Relaxed structures: CaMgSb2

In CaMgSb2, every Mg atom was replaced by Li, Sc or Zn. Each began in the structure of CaMgSb2, and the atoms and the lattice relaxed within its symmetry.

CaMgSb2 (I4/mmm), relaxed in SG4 (VASP):
{"group": "I4/mmm", "cell": {"a": 4.366, "c": 22.196}, "sites": [["Ca", "4e", 0, 0, 0.1104], ["Mg", "4d", 0, 0.5, 0.25], ["Sb", "4c", 0, 0.5, 0], ["Sb", "4e", 0, 0, 0.3354]]}

CaMgSb2 (I4/mmm), relaxed in r2SCAN (our DFT code):
{"group": "I4/mmm", "cell": {"a": 4.41, "c": 22.936}, "sites": [["Ca", "4e", 0, 0, 0.1078], ["Mg", "4d", 0, 0.5, 0.25], ["Sb", "4c", 0, 0.5, 0], ["Sb", "4e", 0, 0, 0.3301]]}

CaZnSb2 (I4/mmm), relaxed in SG4 (VASP):
{"group": "I4/mmm", "cell": {"a": 4.285, "c": 21.215}, "sites": [["Ca", "4e", 0, 0, 0.1178], ["Sb", "4c", 0, 0.5, 0], ["Sb", "4e", 0, 0, 0.332], ["Zn", "4d", 0, 0.5, 0.25]]}

CaZnSb2 (I4/mmm), relaxed in r2SCAN (our DFT code):
{"group": "I4/mmm", "cell": {"a": 4.313, "c": 22.227}, "sites": [["Ca", "4e", 0, 0, 0.1129], ["Sb", "4c", 0, 0.5, 0], ["Sb", "4e", 0, 0, 0.3272], ["Zn", "4d", 0, 0.5, 0.25]]}

CaZnSb2 (I4/mmm), relaxed in TPSSh (VASP):
{"group": "I4/mmm", "cell": {"a": 4.299, "c": 21.929}, "sites": [["Ca", "4e", 0, 0, 0.1154], ["Sb", "4c", 0, 0.5, 0], ["Sb", "4e", 0, 0, 0.3291], ["Zn", "4d", 0, 0.5, 0.25]]}

CaLiSb2 (I4/mmm), held on the lattice of CaMgSb2, relaxed in PBEsol (our DFT code):
{"group": "I4/mmm", "cell": {"a": 4.371, "c": 22.349}, "sites": [["Ca", "4e", 0, 0, 0.1229], ["Li", "4d", 0, 0.5, 0.25], ["Sb", "4c", 0, 0.5, 0], ["Sb", "4e", 0, 0, 0.3293]]}

CaLiSb2 (I4/mmm), held on the lattice of CaMgSb2, relaxed in r2SCAN (our DFT code):
{"group": "I4/mmm", "cell": {"a": 4.412, "c": 22.926}, "sites": [["Ca", "4e", 0, 0, 0.1228], ["Li", "4d", 0, 0.5, 0.25], ["Sb", "4c", 0, 0.5, 0], ["Sb", "4e", 0, 0, 0.3272]]}
